Pt3Au5 (Cmmm)

Pt3Au5 was built from Pt3Ag5 (R-3m) by relaxing it anew from a structure of space group Cmmm, then replacing Ag by Au.

How was it computed?
VASP relaxed the cell in r2SCAN, with PBE PAW potentials (Pt, Au), a 500 eV cutoff, Gaussian smearing of 0.1 eV. A copy was also relaxed with PBEsol (VASP), the machine-learned potential PET-MAD-S 1.6 and r2SCAN-L (VASP).

Computing times, on virtual CPUs of a shared AMD EPYC server
Method | k-points | One run
r2SCAN (VASP) | 6×6×9 | 4.8 min on 2 CPUs
PBEsol (VASP) | 6×6×9 | 2.4 min on 1 CPU
r2SCAN-L (VASP) | 6×6×9 | 3.5 min on 2 CPUs
PET-MAD-S 1.6 | n/a | under 1 s on 1 CPU
One run is the wall time to compute the 8-atom cell from scratch, at fixed geometry with those k-points, plus any analysis of its bands, orbitals and charges, which differs between methods.

In a related crystal, the density of states at E_F still moved on a denser k-mesh. r2SCAN-L is an orbital-free form of r2SCAN, which takes the density's Laplacian in place of the kinetic energy density. The density of states is a broadened average over interpolated bands, and can be 20% or more from the value at the Fermi level itself.

Where are the atoms?
The crystal is orthorhombic (Cmmm). Its primitive cell in fractional coordinates:
a, b, c = 5.816, 5.816, 3.942 Å; α, β, γ = 90°, 90°, 91.21°
Au 0.5 0.5 0
Au 0 0.5 0
Au 0.5 0 0
Au 0.7504 0.2496 0.5
Au 0.2496 0.7504 0.5
Pt 0 0 0
Pt 0.2445 0.2445 0.5
Pt 0.7555 0.7555 0.5

What is known of its stability?
At 0 K, PET-MAD-S 1.6 finds no imaginary vibration in a supercell of 64 atoms. In r2SCAN it is unstable against its elements.

What does the calculation predict?
Formation energy (eV/atom): r2SCAN gives 0.051, PBEsol gives 0.056, PET-MAD-S 1.6 gives 0.053, r2SCAN-L gives 0.043
Volume per atom (Å³): r2SCAN gives 16.66, PBEsol gives 16.19, PET-MAD-S 1.6 gives 16.78, r2SCAN-L gives 17.09
Bulk modulus (GPa): PET-MAD-S 1.6 gives 152
Density of states at E_F (states/eV per atom): r2SCAN gives 0.45, PBEsol gives 0.52, r2SCAN-L gives 0.47

It has no band gap in r2SCAN, and the states at the Fermi level are mainly Pt d and Au d. The force field EAM disagrees on the bulk modulus, giving 199 GPa.